Crystal record: In2B4As3P3 (Amm2)

This crystal was modelled from Al2B4N3P3 (Amm2; itself made from BN by substitution) by replacing Al by In, then replacing N by As.

Method
The geometry is from PBE+D3(BJ) (VASP, 520 eV cutoff) under symmetry constraints.

Computing times, on virtual CPUs of a shared server
Method | k-points | One run
PBE+D3(BJ) (VASP) | 8×8×4 | 2.6 min on 4 CPUs
r2SCAN+rVV10 (VASP) | 8×8×4 | 6.8 min on 4 CPUs
One run is the wall time to compute the 12-atom cell from scratch, at fixed geometry with those k-points, plus any analysis of its bands, orbitals and charges, which differs between methods.

An atom moved by 1.1 Å as the cell relaxed, so its bonds may not be those that it was built with. The cell's proportions changed by 63% as it relaxed. A machine-learned potential finds that this structure, once disturbed, distorts and gains at least 130 meV per atom. The density of states is a broadened average over interpolated bands, and can be 20% or more from the value at the Fermi level itself. The formation energy's elemental references include orthorhombic P.

Structure
Orthorhombic, Amm2 (No. 38), with a = 5.723 Å, b = 3.167 Å, c = 23.874 Å
B 2b (1/2, 0, 0.0539), 2a (0, 0, 0.8944), 2b (1/2, 0, 0.4359), 2a (0, 0, 0.2752)
As 2b (1/2, 0, 0.6021), 2a (0, 0, 0.9785), 2b (1/2, 0, 0.3523)
In 2b (1/2, 0, 0.7303), 2a (0, 0, 0.6141)
P 2a (0, 0, 0.3536), 2a (0, 0, 0.7332), 2b (1/2, 0, 0.9764)

Properties
Property | PBE+D3(BJ)
Formation energy (eV/atom) | 0.222
Volume per atom (Å³) | 18.03
Density of states within 0.4 eV of E_F (states/eV per atom) | 0.33

It has no band gap in PBE+D3(BJ).

Stability
In PBE+D3(BJ) it is unstable against its elements.